Computed properties of CuAgNiGa (F-43m)

CuAgNiGa was derived from MnPtNiGa (F-43m; itself made from Ni2MnGa by substitution) by replacing Mn by Cu, then replacing Pt by Ag.

The geometry is from PBE (Quantum ESPRESSO, 50 Ry cutoff) under symmetry constraints. Values from the machine-learned potential SevenNet-l3i5 follow a separate relaxation.

Computing times, on virtual CPUs of a shared server
Method | k-points | One run
PBE (Quantum ESPRESSO) | 11×11×11 | 2.1 min on 2 CPUs
SevenNet-l3i5 | n/a | 1 s on 1 CPU
One run is the wall time to compute the 4-atom cell from scratch, at fixed geometry with those k-points, plus any analysis of its bands, orbitals and charges, which differs between methods.

A machine-learned potential finds that this structure, once disturbed, distorts and gains at least 30 meV per atom. The density of states is a broadened average over interpolated bands, and can be 20% or more from the value at the Fermi level itself. The properties listed below are for a state with no moment on Ni. The Fermi velocity is from interpolated bands, which at times puts it 10 to 20% too low.

Formation energy (eV/atom): PBE gives −0.019, SevenNet-l3i5 gives −0.054
Volume per atom (Å³): PBE gives 13.76, SevenNet-l3i5 gives 13.72
Density of states at E_F (states/eV per atom): PBE gives 0.44
Mean Fermi velocity (10⁵ m/s): PBE gives 7.8

It has no band gap in PBE.

At 0 K, SevenNet-l3i5 finds almost no stiffness against one strain.

The crystal is cubic (F-43m). Its primitive cell in extended XYZ format, in Å:
4
Lattice="0 3.019 3.019 3.019 0 3.019 3.019 3.019 0" pbc="T T T"
Cu 3.019 3.019 3.019
Ni 4.528 4.528 4.528
Ga 0 0 0
Ag 1.509 1.509 1.509